Relaxed structures: LaPt2Zn4

One point defect at a time was put into LaPt2Zn4: Zn vacancy; Pt-on-Zn antisite; Ar interstitial. The perfect cell has 28 atoms. Its lattice was held, and the atoms relaxed.

LaPt2Zn4 (P42/mnm), relaxed in PBEsol:
{"group": "P4_2/mnm", "cell": {"a": 7.551, "c": 4.219}, "sites": [["La", "2a", 0, 0, 0], ["Pt", "4f", 0.221, 0.779, 0.5], ["Zn", "8i", 0.0932, 0.3521, 0.5]]}

A neutral Zn vacancy in LaPt2Zn4 (P42/mnm), 28-atom cell, relaxed in r2SCAN:
27
Lattice="0 0 8.4672 7.6233 0 4.2336 0 7.6233 4.2336" pbc="T T T"
Zn 2.671 0.715 2.139
Zn 0.711 2.719 2.094
La 7.599 0.001 4.234
Zn 4.501 1.158 4.234
Pt 2.1 2.146 4.234
Zn 1.089 4.516 4.234
Zn 2.671 0.715 6.328
Pt 5.95 1.685 6.317
Pt 1.677 5.96 6.315
Zn 0.711 2.719 6.373
La 3.798 3.805 6.363
Zn 4.532 1.146 8.467
Pt 2.104 2.102 8.467
Zn 6.504 3.064 8.467
Pt 5.457 5.453 8.467
Zn 3.057 6.415 8.467
La 0.022 7.52 8.467
Pt 5.95 1.685 10.617
La 3.798 3.805 10.571
Zn 6.924 4.942 10.588
Pt 1.677 5.96 10.619
Zn 4.936 6.923 10.577
Zn 6.716 3.19 12.701
Pt 5.472 5.485 12.701
Zn 3.114 6.507 12.701
Zn 6.924 4.942 14.814
Zn 4.936 6.923 14.824

A neutral Zn vacancy in LaPt2Zn4 (P42/mnm), 28-atom cell, relaxed in PBEsol:
27
Lattice="0 0 8.4376 7.5508 0 4.2188 0 7.5508 4.2188" pbc="T T T"
Zn 2.634 0.708 2.117
Zn 0.717 2.716 2.1
Zn 4.471 1.129 4.219
Pt 2.087 2.111 4.219
Zn 1.082 4.474 4.219
Zn 2.634 0.708 6.32
Pt 5.901 1.674 6.293
Zn 0.717 2.716 6.337
La 3.77 3.763 6.336
Pt 1.657 5.882 6.306
Zn 4.483 1.142 8.438
Pt 2.069 2.114 8.438
Zn 6.44 3.035 8.438
Pt 5.407 5.411 8.438
Zn 3.018 6.358 8.438
La 0.011 7.461 8.438
La 7.535 7.545 8.438
La 3.77 3.763 10.539
Zn 4.883 6.854 10.545
Pt 5.901 1.674 10.582
Zn 6.843 4.894 10.552
Pt 1.657 5.882 10.569
Zn 6.692 3.156 12.656
Pt 5.416 5.425 12.656
Zn 3.071 6.439 12.656
Zn 6.843 4.894 14.761
Zn 4.883 6.854 14.768

A neutral Pt-on-Zn antisite in LaPt2Zn4 (P42/mnm), 28-atom cell, relaxed in r2SCAN:
28
Lattice="0 0 8.4672 7.6233 0 4.2336 0 7.6233 4.2336" pbc="T T T"
Zn 0.705 2.675 2.007
Zn 2.719 0.732 2.235
La 7.564 0.056 4.234
Zn 4.428 1.244 4.234
Pt 2.015 2.265 4.234
Zn 1.02 4.632 4.234
Zn 2.719 0.732 6.232
Pt 5.931 1.664 6.319
Pt 1.714 6.019 6.323
La 3.759 3.822 6.391
Zn 0.705 2.675 6.46
Zn 4.677 1.002 8.467
Pt 2.298 1.906 8.467
Zn 6.621 2.988 8.467
Pt 1.043 4.383 8.467
Pt 5.605 5.36 8.467
Zn 3.16 6.341 8.467
La 0.093 7.551 8.467
La 3.759 3.822 10.543
Zn 4.932 6.892 10.497
Pt 5.931 1.664 10.615
Pt 1.714 6.019 10.611
Zn 6.946 4.953 10.671
Zn 6.379 3.192 12.701
Pt 5.386 5.611 12.701
Zn 3.026 6.679 12.701
Zn 6.946 4.953 14.731
Zn 4.932 6.892 14.905

A neutral Pt-on-Zn antisite in LaPt2Zn4 (P42/mnm), 28-atom cell, relaxed in PBEsol:
28
Lattice="0 0 8.4376 7.5508 0 4.2188 0 7.5508 4.2188" pbc="T T T"
Zn 0.705 2.65 1.993
Zn 2.698 0.734 2.234
La 7.481 0.063 4.219
Zn 4.382 1.234 4.219
Pt 1.982 2.251 4.219
Zn 0.997 4.606 4.219
Zn 2.698 0.734 6.203
Pt 5.869 1.652 6.296
Pt 1.7 5.958 6.305
Zn 0.705 2.65 6.445
La 3.727 3.784 6.371
Zn 4.646 0.978 8.438
Pt 2.277 1.885 8.438
Zn 6.581 2.942 8.438
Pt 1.044 4.352 8.438
Pt 5.567 5.299 8.438
Zn 3.134 6.27 8.438
La 0.1 7.473 8.438
La 3.727 3.784 10.504
Zn 4.879 6.819 10.451
Pt 5.869 1.652 10.58
Zn 6.872 4.903 10.641
Pt 1.7 5.958 10.57
Zn 6.312 3.161 12.656
Pt 5.328 5.569 12.656
Zn 2.982 6.629 12.656
Zn 6.872 4.903 14.672
Zn 4.879 6.819 14.862

A neutral Ar interstitial in LaPt2Zn4 (P42/mnm), 28-atom cell, relaxed in r2SCAN:
{"group": "Imm2", "cell": {"a": 8.467, "b": 10.781, "c": 10.781}, "sites": [["Ar", "2b", 0, 0.5, 0.7805], ["La", "2a", 0, 0, 0.7354], ["La", "2b", 0, 0.5, 0.2645], ["La", "4c", 0.1947, 0, 0.2369], ["Pt", "4c", 0.2362, 0.5, 0.4768], ["Pt", "4c", 0.2484, 0.5, 0.0223], ["Pt", "4d", 0, 0.2285, 0.2332], ["Pt", "4d", 0, 0.2518, 0.7732], ["Zn", "4d", 0, 0.1275, 0.0022], ["Zn", "4d", 0, 0.1286, 0.4614], ["Zn", "4d", 0, 0.3584, 0.0085], ["Zn", "4d", 0, 0.3593, 0.538], ["Zn", "8e", 0.2362, 0.2192, 0.6228], ["Zn", "8e", 0.2376, 0.2759, 0.3836]]}

A neutral Ar interstitial in LaPt2Zn4 (P42/mnm), 28-atom cell, relaxed in PBEsol:
{"group": "Imm2", "cell": {"a": 8.438, "b": 10.678, "c": 10.678}, "sites": [["Ar", "2b", 0, 0.5, 0.7765], ["La", "2a", 0, 0, 0.7351], ["La", "2b", 0, 0.5, 0.2648], ["La", "4c", 0.1952, 0, 0.2387], ["Pt", "4c", 0.2365, 0.5, 0.4772], ["Pt", "4c", 0.2486, 0.5, 0.0213], ["Pt", "4d", 0, 0.2291, 0.2322], ["Pt", "4d", 0, 0.2532, 0.7747], ["Zn", "4d", 0, 0.1272, 0.0025], ["Zn", "4d", 0, 0.1289, 0.4617], ["Zn", "4d", 0, 0.3594, 0.0071], ["Zn", "4d", 0, 0.3597, 0.5384], ["Zn", "8e", 0.2354, 0.2197, 0.6232], ["Zn", "8e", 0.2367, 0.2753, 0.3835]]}
